Magnetic moments of KAlVO4 (Cm)

The starting structure is that of CsAlTiO4 (Imm2), with Ti replaced by V, and Cs replaced by K.

Method
VASP relaxed the atoms and the lattice in PBE+U, with PBE PAW potentials (O, Al, K_sv, V_pv), a 520 eV cutoff, Gaussian smearing of 0.05 eV, U = 3.25 eV on V d and 3×3×3 k-points along the computed cell's own vectors. The spins are collinear and spin–orbit coupling is left out, so no moment has an orbital part. An atom's moment is the part within a sphere round it, so the atoms' moments needn't add up to the cell's. In a test, such moments on V to Ni lay typically 0.2 to 0.4 μB from measured ordered moments. In a test, a search of spin orders like the one below ended with antiparallel spins for three in four known antiferromagnets, and with parallel ones for seven in eight ferromagnets.

Computing times, on virtual CPUs of a shared Intel Xeon server
Method | k-points | Work | Runs | Total CPU time
PBE+U (VASP) | 3×3×3 | 1 cell of 28 atoms, relaxed | 35 | 15 h
A total includes any relaxation, mostly from another method's geometry, and further runs for band edges, spin states, other properties or references, whose cells and meshes can differ.

A machine-learned potential finds that the relaxed structure, once disturbed, distorts and gains about 18 meV per atom or more. The PBE+U formation energy is against the pure elements, each relaxed by the same method but with no U on V. It includes the fitted corrections of Wang et al. (2021) that the Materials Project uses: −0.687 eV for each O and −1.700 eV for each V. In a test on known compounds, such values lay typically 0.05 eV per atom from measured enthalpies, and over 0.18 in one case of ten. It doesn't show whether the crystal is stable against other compounds.

Structure
The crystal is monoclinic (Cm). Its 28-atom cell in POSCAR format:
KAlVO4
1.0
2.8894 4.3931 -4.9001
-2.8894 4.3931 4.9001
8.2043 -4.3931 4.6376
O Al K V
16 4 4 4
Direct
0.7774 0.9945 0.2159
0.4982 0.0754 0.0082
0.2214 0.4385 0.2159
0.9328 0.51 0.0082
0.0685 0.7592 0.3118
0.5526 0.2433 0.3118
0.3368 0.8105 0.1474
0.6535 0.6434 0.2969
0.2774 0.9945 0.7159
0.9982 0.0754 0.5082
0.7214 0.4385 0.7159
0.4328 0.51 0.5082
0.5685 0.7592 0.8118
0.0526 0.2433 0.8118
0.8368 0.8105 0.6474
0.1535 0.6434 0.7969
0.1452 0.6382 0.17
0.5318 0.0249 0.17
0.6452 0.6382 0.67
0.0318 0.0249 0.67
0.0141 0.449 0.4631
0.9293 0.0827 0.0121
0.5141 0.449 0.9631
0.4293 0.0827 0.5121
0.4646 0.4606 0.3343
0.8737 0.8697 0.3343
0.9646 0.4606 0.8343
0.3737 0.8697 0.8343

Spin moments in μB, in the same order of atoms:
PBE+U: 0.01 0.00 −0.01 0.00 0.01 −0.01 0.00 0.00 −0.01 0.00 0.01 0.00 −0.01 0.01 0.00 0.00 0.00 0.00 0.00 0.00 0.00 0.00 0.00 0.00 0.95 −0.95 −0.95 0.95

Results
Net spin moment of the 28-atom cell: PBE+U gives 0.00 μB
Formation energy: PBE+U gives −2.736 eV/atom
Volume: PBE+U gives 16.82 Å³ per atom

In PBE+U the state given has antiparallel spins that cancel, and a gap at the computed k-points. Its spins started with sizes of 3 μB on V. The cell was doubled to hold this order. The crystal was first relaxed from a start with parallel spins, and two other patterns of signs were then tried at that geometry. The lower lay 69 meV per atom of V below the first state, so it was relaxed in its turn and is the one given. The first had parallel spins, with a net moment of 4.00 μB for this cell. An order that wasn't tried may lie lower. The relaxation kept the symmetry of the atoms and their starting spins. Any distortions of under 0.02 Å were then averaged out. The crystal started in the space group Imm2 and ended in Cm. That change may belong to this one state at 0 K, and need not be seen in a sample.